Relaxed structures: WPt3

The amount of Re in WPt3 was varied, by putting it in place of one W atom in cells of 36 and 20 atoms. In each cell the atoms and the lattice relaxed.

Re substituting for W in WPt3 (I4/mmm), 11.1% Re, relaxed in PBE:
{"group": "I4/mmm", "cell": {"a": 11.754, "c": 8.068}, "sites": [["Pt", "2b", 0, 0, 0.5], ["Pt", "4d", 0, 0.5, 0.25], ["Pt", "8h", 0.1673, 0.1673, 0], ["Pt", "8j", 0, 0.3328, 0.5], ["Pt", "16k", 0.1666, 0.3334, 0.25], ["Pt", "16n", 0, 0.1661, 0.2503], ["Re", "2a", 0, 0, 0], ["W", "8h", 0.1672, 0.1672, 0.5], ["W", "8i", 0, 0.3334, 0]]}

Re substituting for W in WPt3 (I4/mmm), 11.1% Re, relaxed in r2SCAN:
{"group": "I4/mmm", "cell": {"a": 11.665, "c": 8.024}, "sites": [["Pt", "2b", 0, 0, 0.5], ["Pt", "4d", 0, 0.5, 0.25], ["Pt", "8h", 0.1673, 0.1673, 0], ["Pt", "8j", 0, 0.3327, 0.5], ["Pt", "16k", 0.1666, 0.3334, 0.25], ["Pt", "16n", 0, 0.1661, 0.2505], ["Re", "2a", 0, 0, 0], ["W", "8h", 0.1674, 0.1674, 0.5], ["W", "8i", 0, 0.3334, 0]]}

Re substituting for W in WPt3 (I4/mmm), 20% Re, relaxed in PBE:
{"group": "I4/m", "cell": {"a": 8.757, "c": 8.064}, "sites": [["Pt", "2b", 0, 0, 0.5], ["Pt", "4d", 0, 0.5, 0.25], ["Pt", "8h", 0.1006, 0.3017, 0], ["Pt", "16i", 0.0998, 0.8005, 0.2497], ["Re", "2a", 0, 0, 0], ["W", "8h", 0.098, 0.3001, 0.5]]}

Re substituting for W in WPt3 (I4/mmm), 20% Re, relaxed in r2SCAN:
{"group": "I4/m", "cell": {"a": 8.688, "c": 8.024}, "sites": [["Pt", "2b", 0, 0, 0.5], ["Pt", "4d", 0, 0.5, 0.25], ["Pt", "8h", 0.1006, 0.3018, 0], ["Pt", "16i", 0.0998, 0.8005, 0.2497], ["Re", "2a", 0, 0, 0], ["W", "8h", 0.0977, 0.3002, 0.5]]}
